Crystal record: RbNa2TeH (P4/mmm)

This crystal was derived from RbK2TeH (P4/mmm) by replacing K by Na.

VASP relaxed the cell in HSE06, with PBE PAW potentials (H, Na_pv, Rb_sv, Te_GW), a 520 eV cutoff, Gaussian smearing of 0.02 eV, 25% exact exchange screened at 0.2 1/Å. That geometry also served for mBJ (VASP). A copy was also relaxed with r2SCAN (VASP) and the machine-learned potential MACE-MPA-0.

Computing times, on virtual CPUs of a shared Intel Xeon server
Method | k-points | One run
HSE06 (VASP) | 5×5×5 | 3.6 min on 6 CPUs
r2SCAN (VASP) | 5×5×5 | 72 s on 1 CPU
mBJ (VASP) | 5×5×5 | 66 s on 1 CPU
LMBJ (VASP) | 5×5×5 | 62 s on 1 CPU
DD-r2SCANH (VASP) | 3×3×3 | 75 s on 1 CPU
MACE-MPA-0 | n/a | under 1 s on 1 CPU
One run is the wall time to compute the 5-atom cell from scratch, at fixed geometry with those k-points, plus any analysis of its bands, orbitals and charges, which differs between methods. One run of DD-r2SCANH (VASP) leaves out the run for its permittivity.

A machine-learned potential finds that this structure, once disturbed, distorts and gains at least 39 meV per atom. Spin-orbit coupling is left out of the properties listed below, though the crystal holds Te.

data_RbNa2TeH
_symmetry_space_group_name_H-M 'P4/mmm'
_symmetry_Int_Tables_number 123
_cell_length_a 5.05
_cell_length_b 5.05
_cell_length_c 5.303
_cell_angle_alpha 90
_cell_angle_beta 90
_cell_angle_gamma 90
loop_
_atom_site_label
_atom_site_fract_x
_atom_site_fract_y
_atom_site_fract_z
H1 0 0 0.5
Na1 0 0.5 0.5
Rb1 0 0 0
Te1 0.5 0.5 0

Rb has 2 H at 2.65 and 4 Te at 3.57 Å.

Band gap (eV): HSE06 gives 2.60, r2SCAN gives 2.33, mBJ gives 3.31
Formation energy (eV/atom): HSE06 gives −0.630, r2SCAN gives −0.712, MACE-MPA-0 gives −0.575
Volume per atom (Å³): HSE06 gives 27.04, r2SCAN gives 26.96, MACE-MPA-0 gives 26.25
Bulk modulus (GPa): MACE-MPA-0 gives 24
Harmonic-mean electron mass (m_e): r2SCAN gives 0.430, mBJ gives 0.516
Harmonic-mean hole mass (m_e): r2SCAN gives 0.71, mBJ gives 0.91

In HSE06 the gap is indirect.

At 0 K, PBEsol in the program VASP finds it unstable, with imaginary vibration at the zone centre (down to 47i cm⁻¹).